Relaxed structures: NbPtSSe3

One point defect at a time was put into NbPtSSe3: Se-on-S antisite; Nb vacancy; S interstitial. The perfect cell has 24 atoms. Its lattice was held, and the atoms relaxed.

A neutral Se-on-S antisite in NbPtSSe3 (P3m1), 24-atom cell, relaxed in PBE+D3(BJ):
{"group": "P3m1", "cell": {"a": 7.134, "c": 11.147}, "sites": [["Nb", "1b", "1/3", "2/3", 0.0025], ["Nb", "3d", 0.368, 0.184, 0.0098], ["Pt", "1b", "1/3", "2/3", 0.4964], ["Pt", "3d", 0.3335, 0.1667, 0.4974], ["S", "3d", 0.0055, 0.5028, 0.14], ["Se", "1a", 0, 0, 0.1387], ["Se", "1a", 0, 0, 0.6226], ["Se", "1c", "2/3", "1/3", 0.3723], ["Se", "1c", "2/3", "1/3", 0.8474], ["Se", "3d", 0.0014, 0.5007, 0.6225], ["Se", "3d", 0.1648, 0.3296, 0.8657], ["Se", "3d", 0.1665, 0.333, 0.3714]]}

A neutral Nb vacancy in NbPtSSe3 (P3m1), 24-atom cell, relaxed in PBE+D3(BJ):
{"group": "P3m1", "cell": {"a": 7.134, "c": 11.147}, "sites": [["Nb", "3d", 0.0037, 0.5018, 0.0062], ["Pt", "1a", 0, 0, 0.5025], ["Pt", "3d", 0.0001, 0.5, 0.5032], ["S", "1c", "2/3", "1/3", 0.1298], ["S", "3d", 0.1695, 0.339, 0.1215], ["Se", "1b", "1/3", "2/3", 0.3732], ["Se", "1b", "1/3", "2/3", 0.855], ["Se", "1c", "2/3", "1/3", 0.6331], ["Se", "3d", 0.1665, 0.333, 0.6275], ["Se", "3d", 0.332, 0.166, 0.8646], ["Se", "3d", 0.3339, 0.167, 0.3761]]}

A neutral S interstitial in NbPtSSe3 (P3m1), 24-atom cell, relaxed in PBE+D3(BJ):
25
Lattice="6.1783 0 -3.5671 -6.1783 0 -3.5671 0 11.1468 0" pbc="T T T"
Pt 0.085 5.615 -6.987
Se 0.886 9.696 -5.599
S -1.048 1.307 -5.511
Se 1.113 4.189 -5.206
Pt 3.164 5.633 -5.207
Pt -3.002 5.774 -5.2
Se -0.891 7.045 -5.235
Nb -3.023 11.099 -5.236
S -4.249 1.307 -3.663
Se -2.108 9.248 -3.651
Se 4.037 9.502 -3.679
Nb -0.273 11.015 -3.671
S 2.03 1.108 -3.619
Se -2.011 4.274 -3.483
Se 2.116 7.052 -3.468
Pt 0.087 5.633 -3.43
Se -4.088 7.045 -3.389
Se 4.156 4.299 -3.345
S -0.153 1.836 -2.342
Nb -3.042 11.015 -2.071
Se 0.973 9.502 -1.91
Se 1.203 4.299 -1.64
Se -0.945 6.995 -1.636
S -1.952 1.836 -1.304
Nb -0.276 0.122 -0.477
